Relaxed structures: TmCrO4

Films of TmCrO4 with (110) faces were cut to different thicknesses. Each has the bulk's composition, and bare surfaces. The in-plane lattice was held at the bulk's, and all atoms relaxed.

TmCrO4 (I41/amd), spin-polarized, relaxed in PBEsol:
{"group": "I4_1/amd", "origin": 2, "cell": {"a": 7.087, "c": 6.147}, "sites": [["Cr", "4a", 0, 0.25, 0.875], ["O", "16h", 0, 0.0658, 0.7053], ["Tm", "4b", 0, 0.25, 0.375]]}

TmCrO4 (I41/amd), spin-polarized, relaxed in r2SCAN (doubtful):
{"group": "I4_1/amd", "origin": 2, "cell": {"a": 7.059, "c": 6.198}, "sites": [["Cr", "4a", 0, 0.25, 0.875], ["O", "16h", 0, 0.0657, 0.7012], ["Tm", "4b", 0, 0.25, 0.375]]}

The (110) surface of TmCrO4 (I41/amd), 5.0 Å film, spin-polarized, relaxed in PBEsol:
12
Lattice="5.8784 0 0 -2.6649 5.2397 0 0 0 17.3513" pbc="T T F"
O 1.276 0.588 6.423
O 1.938 4.652 6.423
Cr 0 0 7.277
Tm 1.607 2.62 7.607
O -0.348 1.384 8.226
O 3.561 3.855 8.226
O 2.591 1.384 9.125
O 0.622 3.855 9.125
Tm -1.332 2.62 9.745
Cr 2.939 0 10.074
O 4.215 0.588 10.928
O -1.001 4.652 10.928

The (110) surface of TmCrO4 (I41/amd), 5.0 Å film, spin-polarized, relaxed in r2SCAN (doubtful):
12
Lattice="5.8712 0.0336 0 -2.6317 5.2485 0 0 0 17.3513" pbc="T T F"
O 1.309 0.612 6.431
O 1.931 4.67 6.431
Cr 0 0 7.219
Tm 1.62 2.641 7.647
O -0.314 1.438 8.183
O 3.554 3.844 8.183
O 2.622 1.455 9.168
O 0.618 3.827 9.168
Tm -1.316 2.624 9.705
Cr 2.936 0.017 10.132
O 4.245 0.629 10.92
O -1.005 4.653 10.92
